Relaxed structures: Mg

Biaxial strain was applied to pure Mg in the (10-10) plane. Positive strain is tensile. The atoms and the rest of the lattice relaxed, so that the only stress is the imposed one.

Mg (P63/mmc), relaxed in PBE+rVV10L (VASP):
{"group": "P6_3/mmc", "cell": {"a": 3.194, "c": 5.151}, "sites": [["Mg", "2c", "1/3", "2/3", 0.25]]}

Mg (P63/mmc), +1.5% biaxial strain in the (10-10) plane, relaxed in PBE+rVV10L (VASP):
{"group": "Cmcm", "cell": {"a": 3.242, "b": 5.425, "c": 5.229}, "sites": [["Mg", "4c", 0, 0.3294, 0.75]]}

Mg (P63/mmc), +1.5% biaxial strain in the (10-10) plane, relaxed in PBE (SIESTA):
{"group": "Cmcm", "cell": {"a": 3.24, "b": 5.43, "c": 5.244}, "sites": [["Mg", "4c", 0, 0.3305, 0.75]]}

Mg (P63/mmc), +3% biaxial strain in the (10-10) plane, relaxed in PBE+rVV10L (VASP):
{"group": "Cmcm", "cell": {"a": 3.29, "b": 5.371, "c": 5.307}, "sites": [["Mg", "4c", 0, 0.3264, 0.75]]}

Mg (P63/mmc), +3% biaxial strain in the (10-10) plane, relaxed in PBE (SIESTA):
{"group": "Cmcm", "cell": {"a": 3.288, "b": 5.377, "c": 5.322}, "sites": [["Mg", "4c", 0, 0.3274, 0.75]]}

Mg (P63/mmc), +4.5% biaxial strain in the (10-10) plane, relaxed in PBEsol (our DFT code):
{"group": "Cmcm", "cell": {"a": 3.325, "b": 5.305, "c": 5.37}, "sites": [["Mg", "4c", 0, 0.3225, 0.75]]}

Mg (P63/mmc), +4.5% biaxial strain in the (10-10) plane, relaxed in PBE+rVV10L (VASP):
{"group": "Cmcm", "cell": {"a": 3.338, "b": 5.324, "c": 5.384}, "sites": [["Mg", "4c", 0, 0.3228, 0.75]]}

Mg (P63/mmc), +4.5% biaxial strain in the (10-10) plane, relaxed in r2SCAN (our DFT code):
{"group": "Cmcm", "cell": {"a": 3.327, "b": 5.325, "c": 5.377}, "sites": [["Mg", "4c", 0, 0.3214, 0.75]]}

Mg (P63/mmc), +4.5% biaxial strain in the (10-10) plane, relaxed in PBE (SIESTA):
{"group": "Cmcm", "cell": {"a": 3.336, "b": 5.327, "c": 5.399}, "sites": [["Mg", "4c", 0, 0.3228, 0.75]]}

Mg (P63/mmc), +4.5% biaxial strain in the (10-10) plane, other dimensions held, relaxed in PBEsol (our DFT code):
{"group": "Cmcm", "cell": {"a": 3.325, "b": 5.511, "c": 5.37}, "sites": [["Mg", "4c", 0, 0.329, 0.75]]}

Mg (P63/mmc), +4.5% biaxial strain in the (10-10) plane, other dimensions held, relaxed in PBE+rVV10L (VASP):
{"group": "Cmcm", "cell": {"a": 3.338, "b": 5.532, "c": 5.384}, "sites": [["Mg", "4c", 0, 0.3292, 0.75]]}

Mg (P63/mmc), +4.5% biaxial strain in the (10-10) plane, other dimensions held, relaxed in PBE (SIESTA):
{"group": "Cmcm", "cell": {"a": 3.336, "b": 5.53, "c": 5.399}, "sites": [["Mg", "4c", 0, 0.3294, 0.75]]}
